Relaxed structures: MgZnH2F2

In MgZnH2F2, every Mg atom was replaced by Sr or Cd. Each began in the structure of MgZnH2F2, and the atoms and the lattice relaxed within its symmetry.

CdZnH2F2 (Cmmm), held on the lattice of MgZnH2F2, relaxed in PBEsol (GPAW):
{"group": "Cmmm", "cell": {"a": 6.394, "b": 6.895, "c": 2.843}, "sites": [["Cd", "2c", 0, 0.5, 0.5], ["F", "4i", 0, 0.2695, 0], ["H", "4h", 0.1955, 0, 0.5], ["Zn", "2a", 0, 0, 0]]}
